Relaxed structures: Rh3Co2

In Rh3Co2, a fraction x of the Rh atoms was replaced by Ir. Every composition used one cell of 10 atoms with 6 of these sites, and the atoms and the lattice relaxed.

Rh3Co2 (I4/mmm), spin-polarized, relaxed in PBEsol:
{"group": "I4/mmm", "cell": {"a": 2.625, "c": 17.911}, "sites": [["Co", "4e", 0, 0, 0.4014], ["Rh", "2a", 0, 0, 0], ["Rh", "4e", 0, 0, 0.1958]]}

Rh3Co2 (started in I4/mmm), spin-polarized, relaxed in r2SCAN (doubtful):
{"group": "Fmmm", "cell": {"a": 3.786, "b": 3.787, "c": 18.108}, "sites": [["Co", "8i", 0, 0, 0.4017], ["Rh", "4a", 0, 0, 0], ["Rh", "8i", 0, 0, 0.1951]]}

Rh3Co2 (I4/mmm), spin-polarized, relaxed in HSE06 (doubtful):
{"group": "I4/mmm", "cell": {"a": 2.716, "c": 18.04}, "sites": [["Co", "4e", 0, 0, 0.4019], ["Rh", "2a", 0, 0, 0], ["Rh", "4e", 0, 0, 0.1973]]}

IrRh5Co4 (Cmmm), spin-polarized, not the ground state, relaxed in r2SCAN (doubtful):
{"group": "Cmmm", "cell": {"a": 3.789, "b": 18.125, "c": 3.79}, "sites": [["Co", "4i", 0, 0.4015, 0], ["Co", "4j", 0, 0.0986, 0.5], ["Ir", "2a", 0, 0, 0], ["Rh", "2c", 0, 0.5, 0.5], ["Rh", "4i", 0, 0.1956, 0], ["Rh", "4j", 0, 0.3049, 0.5]]}

Ir3Co2 (I4/mmm), spin-polarized, relaxed in PBEsol:
{"group": "I4/mmm", "cell": {"a": 2.645, "c": 17.969}, "sites": [["Co", "4e", 0, 0, 0.4021], ["Ir", "2a", 0, 0, 0], ["Ir", "4e", 0, 0, 0.1961]]}

Ir3Co2 (I4/mmm), spin-polarized, relaxed in HSE06 (doubtful):
{"group": "I4/mmm", "cell": {"a": 2.699, "c": 18.617}, "sites": [["Co", "4e", 0, 0, 0.4015], ["Ir", "2a", 0, 0, 0], ["Ir", "4e", 0, 0, 0.2012]]}
